Relaxed structures: ZrSnS3Se

Biaxial strain was applied to ZrSnS3Se in the (0001) plane. Positive strain is tensile. Indices refer to the conventional cell of the ordered crystal (P3m1). The atoms and the rest of the lattice relaxed, so that the only stress is the imposed one.

ZrSnS3Se (P3m1), -1.2% biaxial strain in the (0001) plane, relaxed in PBE+D3(BJ) (VASP):
{"group": "P3m1", "cell": {"a": 3.634, "c": 11.851}, "sites": [["S", "1a", 0, 0, 0.4953], ["S", "1b", "1/3", "2/3", 0.2564], ["S", "1c", "2/3", "1/3", 0.7467], ["Se", "1a", 0, 0, 0.9946], ["Sn", "1b", "1/3", "2/3", 0.6211], ["Zr", "1c", "2/3", "1/3", 0.1358]]}

ZrSnS3Se (P3m1), -2.4% biaxial strain in the (0001) plane, relaxed in PBE+D3(BJ) (VASP):
{"group": "P3m1", "cell": {"a": 3.59, "c": 11.929}, "sites": [["S", "1a", 0, 0, 0.4946], ["S", "1b", "1/3", "2/3", 0.2576], ["S", "1c", "2/3", "1/3", 0.7469], ["Se", "1a", 0, 0, 0.9942], ["Sn", "1b", "1/3", "2/3", 0.6208], ["Zr", "1c", "2/3", "1/3", 0.136]]}

ZrSnS3Se (P3m1), -3.6% biaxial strain in the (0001) plane, relaxed in PBE+D3(BJ) (VASP):
{"group": "P3m1", "cell": {"a": 3.546, "c": 12.003}, "sites": [["S", "1a", 0, 0, 0.4938], ["S", "1b", "1/3", "2/3", 0.259], ["S", "1c", "2/3", "1/3", 0.7472], ["Se", "1a", 0, 0, 0.9932], ["Sn", "1b", "1/3", "2/3", 0.6205], ["Zr", "1c", "2/3", "1/3", 0.1362]]}

ZrSnS3Se (P3m1), -3.6% biaxial strain in the (0001) plane, other dimensions held, relaxed in PBE+D3(BJ) (VASP):
{"group": "P3m1", "cell": {"a": 3.546, "c": 11.778}, "sites": [["S", "1a", 0, 0, 0.4919], ["S", "1b", "1/3", "2/3", 0.2609], ["S", "1c", "2/3", "1/3", 0.7494], ["Se", "1a", 0, 0, 0.9909], ["Sn", "1b", "1/3", "2/3", 0.6207], ["Zr", "1c", "2/3", "1/3", 0.1361]]}
